Relaxed structures: InPS3Se

In InPS3Se, every P atom was replaced by As or Sb. Each began in the structure of InPS3Se, and the atoms and the lattice relaxed within its symmetry.

InPS3Se (P1), relaxed in HSE06 (VASP):
6
Lattice="5.7907 -0.0061 -0.0015 -0.0146 5.9 -0.0008 -2.8782 -2.836 4.6009" pbc="T T T"
In -0.007 0 0.012
Se 4.376 1.837 1.172
S 1.316 4.181 1.232
P 0.025 3.048 2.328
S -1.103 -1.552 3.407
S 1.155 1.729 3.388

InPS3Se (P1), relaxed in PBEsol (VASP):
6
Lattice="5.6691 -0.0114 -0.0068 -0.0198 5.7691 -0.0131 -2.8194 -2.78 4.5499" pbc="T T T"
In -0.009 -0.007 0.014
Se 4.195 1.821 1.109
S 1.366 4.075 1.201
P 0.024 2.974 2.292
S -1.058 -1.448 3.397
S 1.103 1.593 3.351

InAsS3Se (P1), relaxed in PBEsol (VASP):
6
Lattice="5.6353 -0.0163 -0.0542 -0.0247 5.7957 -0.0353 -2.8362 -2.8068 4.7893" pbc="T T T"
In -0.016 -0.016 0.027
Se 4.066 1.806 0.974
S 1.41 4.202 1.249
As -0.004 2.955 2.368
S 1.15 1.494 3.517
S -1.117 -1.437 3.663

InSbS3Se (P1), relaxed in PBEsol (VASP) (doubtful: it relaxed to a cell whose proportions differ from the given one's by over 8%):
6
Lattice="5.5807 0.0013 -0.0823 -0.0063 5.8062 -0.0366 -2.8411 -2.8217 5.2159" pbc="T T T"
In 5.548 5.784 -0.088
Se 3.929 1.746 0.966
S 1.452 4.377 1.388
Sb -0.021 2.931 2.559
S 1.291 1.418 3.818
S -1.219 -1.412 4.04

InAsS3Se (P1), held on the lattice of InPS3Se, relaxed in HSE06 (VASP):
6
Lattice="5.7928 -0.0055 -0.0007 -0.0139 5.9014 -0.001 -2.879 -2.8372 4.5987" pbc="T T T"
In -0.006 -0.001 0.011
Se 4.285 1.789 1.109
S 1.405 4.245 1.177
As 0.02 3.037 2.318
S 1.217 1.639 3.449
S -1.156 -1.465 3.471

InAsS3Se (P1), held on the lattice of InPS3Se, relaxed in PBEsol (VASP):
6
Lattice="5.669 -0.0114 -0.0069 -0.0197 5.7691 -0.0132 -2.8195 -2.7801 4.55" pbc="T T T"
In 5.654 -0.02 0.01
Se 4.089 1.794 1.008
S 1.462 4.146 1.144
As 0.022 2.955 2.279
S 1.16 1.486 3.43
S -1.097 -1.363 3.486

InAsS3Se (P1), held on the lattice of InPS3Se, relaxed in r2SCAN (VASP):
6
Lattice="5.7778 -0.0119 0.004 -0.0204 5.8719 -0.0052 -2.8646 -2.8231 4.5831" pbc="T T T"
In -0.005 -0.003 0.012
Se 4.25 1.777 1.103
S 1.426 4.219 1.165
As 0.022 3.022 2.309
S 1.204 1.6 3.444
S -1.147 -1.43 3.461
